Relaxed structures: ZnTe

Biaxial strain was applied to ZnTe in the (0001) plane. Positive strain is tensile. The atoms and the rest of the lattice relaxed, so that the only stress is the imposed one.

ZnTe (P63mc), -2% biaxial strain in the (0001) plane, relaxed in PBEsol (ABINIT):
{"group": "P6_3mc", "cell": {"a": 4.206, "c": 21.322}, "sites": [["Te", "2a", 0, 0, 0.3759], ["Te", "2b", "1/3", "2/3", 0.2093], ["Te", "2b", "1/3", "2/3", 0.5429], ["Zn", "2a", 0, 0, 0.4991], ["Zn", "2b", "1/3", "2/3", 0.3321], ["Zn", "2b", "1/3", "2/3", 0.6657]]}

ZnTe (P63mc), -2% biaxial strain in the (0001) plane, relaxed in LDA (SIESTA):
{"group": "P6_3mc", "cell": {"a": 4.204, "c": 21.333}, "sites": [["Te", "2a", 0, 0, 0.376], ["Te", "2b", "1/3", "2/3", 0.2094], ["Te", "2b", "1/3", "2/3", 0.5429], ["Zn", "2a", 0, 0, 0.499], ["Zn", "2b", "1/3", "2/3", 0.3321], ["Zn", "2b", "1/3", "2/3", 0.6656]]}

ZnTe (P63mc), -1% biaxial strain in the (0001) plane, relaxed in PBEsol (ABINIT):
{"group": "P6_3mc", "cell": {"a": 4.248, "c": 21.179}, "sites": [["Te", "2a", 0, 0, 0.3753], ["Te", "2b", "1/3", "2/3", 0.2088], ["Te", "2b", "1/3", "2/3", 0.5424], ["Zn", "2a", 0, 0, 0.4996], ["Zn", "2b", "1/3", "2/3", 0.3326], ["Zn", "2b", "1/3", "2/3", 0.6662]]}

ZnTe (P63mc), -1% biaxial strain in the (0001) plane, relaxed in LDA (SIESTA):
{"group": "P6_3mc", "cell": {"a": 4.247, "c": 21.185}, "sites": [["Te", "2a", 0, 0, 0.3754], ["Te", "2b", "1/3", "2/3", 0.2089], ["Te", "2b", "1/3", "2/3", 0.5424], ["Zn", "2a", 0, 0, 0.4996], ["Zn", "2b", "1/3", "2/3", 0.3326], ["Zn", "2b", "1/3", "2/3", 0.6662]]}

ZnTe (P63mc), +1% biaxial strain in the (0001) plane, relaxed in PBEsol (ABINIT):
{"group": "P6_3mc", "cell": {"a": 4.334, "c": 20.921}, "sites": [["Te", "2a", 0, 0, 0.3744], ["Te", "2b", "1/3", "2/3", 0.2079], ["Te", "2b", "1/3", "2/3", 0.5415], ["Zn", "2a", 0, 0, 0.0006], ["Zn", "2b", "1/3", "2/3", 0.3335], ["Zn", "2b", "1/3", "2/3", 0.6672]]}

ZnTe (P63mc), +1% biaxial strain in the (0001) plane, relaxed in LDA (SIESTA):
{"group": "P6_3mc", "cell": {"a": 4.333, "c": 20.909}, "sites": [["Te", "2a", 0, 0, 0.3744], ["Te", "2b", "1/3", "2/3", 0.2078], ["Te", "2b", "1/3", "2/3", 0.5414], ["Zn", "2a", 0, 0, 0.0006], ["Zn", "2b", "1/3", "2/3", 0.3336], ["Zn", "2b", "1/3", "2/3", 0.6672]]}

ZnTe (P63mc), +2% biaxial strain in the (0001) plane, relaxed in PBEsol (ABINIT):
{"group": "P6_3mc", "cell": {"a": 4.377, "c": 20.829}, "sites": [["Te", "2a", 0, 0, 0.374], ["Te", "2b", "1/3", "2/3", 0.2075], ["Te", "2b", "1/3", "2/3", 0.5412], ["Zn", "2a", 0, 0, 0.0009], ["Zn", "2b", "1/3", "2/3", 0.3338], ["Zn", "2b", "1/3", "2/3", 0.6676]]}

ZnTe (P63mc), +2% biaxial strain in the (0001) plane, relaxed in LDA (SIESTA):
{"group": "P6_3mc", "cell": {"a": 4.376, "c": 20.781}, "sites": [["Te", "2a", 0, 0, 0.3739], ["Te", "2b", "1/3", "2/3", 0.2074], ["Te", "2b", "1/3", "2/3", 0.541], ["Zn", "2a", 0, 0, 0.001], ["Zn", "2b", "1/3", "2/3", 0.334], ["Zn", "2b", "1/3", "2/3", 0.6677]]}

ZnTe (P63mc), +2% biaxial strain in the (0001) plane, other dimensions held, relaxed in PBEsol (ABINIT):
{"group": "P6_3mc", "cell": {"a": 4.377, "c": 21.057}, "sites": [["Te", "2a", 0, 0, 0.3743], ["Te", "2b", "1/3", "2/3", 0.2079], ["Te", "2b", "1/3", "2/3", 0.5415], ["Zn", "2a", 0, 0, 0.0006], ["Zn", "2b", "1/3", "2/3", 0.3335], ["Zn", "2b", "1/3", "2/3", 0.6672]]}

ZnTe (P63mc), +2% biaxial strain in the (0001) plane, other dimensions held, relaxed in LDA (SIESTA):
{"group": "P6_3mc", "cell": {"a": 4.376, "c": 21.043}, "sites": [["Te", "2a", 0, 0, 0.3743], ["Te", "2b", "1/3", "2/3", 0.2078], ["Te", "2b", "1/3", "2/3", 0.5414], ["Zn", "2a", 0, 0, 0.0007], ["Zn", "2b", "1/3", "2/3", 0.3336], ["Zn", "2b", "1/3", "2/3", 0.6673]]}
